Computed properties of Sn3P2Se6 (P-3)

This crystal was built from Sn3As2Se6 (P-3) by replacing As by P.

How was it computed?
We optimised the atoms and lattice with plane-wave r2SCAN in VASP, keeping the symmetry. We then ran the hybrid HSE06 (VASP) on the result. For comparison we relaxed it with PBEsol (VASP) and the machine-learned potential PET-MAD-S 1.6.

Computing times, on virtual CPUs of a shared Intel Xeon server
Method | k-points | One run
r2SCAN (VASP) | 5×5×5 | not given
r2SCAN (GPAW) | 5×5×5 | 3.7 min on 8 CPUs
PBEsol (VASP) | 5×5×5 | not given
LAK (VASP) | 5×5×5 | not given
r2SCAN-L (VASP) | 5×5×5 | not given
HSE06 (VASP) | 6×6×6 | not given
PET-MAD-S 1.6 | n/a | under 1 s on 1 CPU
One run is the wall time to compute the 11-atom cell from scratch, at fixed geometry with those k-points, plus any analysis of its bands, orbitals and charges, which differs between methods. HSE06 (VASP) takes its exact exchange from every second k-point along each axis.

The formation energy's elemental references include orthorhombic P.

What does the calculation predict?
Property | Method and value
Band gap (eV) | r2SCAN gives 0.12, HSE06 gives 0.37, PBEsol gives 0.00
Formation energy (eV/atom) | r2SCAN gives −0.205, PBEsol gives −0.199, PET-MAD-S 1.6 gives −0.216
Volume per atom (Å³) | r2SCAN gives 27.57, PBEsol gives 26.46, PET-MAD-S 1.6 gives 27.56
Bulk modulus (GPa) | PET-MAD-S 1.6 gives 34

What is known of its stability?
At 0 K, PET-MAD-S 1.6 finds no imaginary vibration in a supercell of 22 atoms.

Where are the atoms?
The crystal is trigonal (P-3). Its primitive cell in POSCAR format:
Sn3P2Se6
1.0
7.2931 0 0
-3.6465 6.316 0
0 0 6.5843
P Se Sn
2 6 3
Direct
0.3333 0.6667 0.1105
0.6667 0.3333 0.8895
0.6346 0.9098 0.2699
0.3654 0.0902 0.7301
0.2751 0.3654 0.2699
0.7249 0.6346 0.7301
0.0902 0.7249 0.2699
0.9098 0.2751 0.7301
0 0 0
0.3333 0.6667 0.6606
0.6667 0.3333 0.3394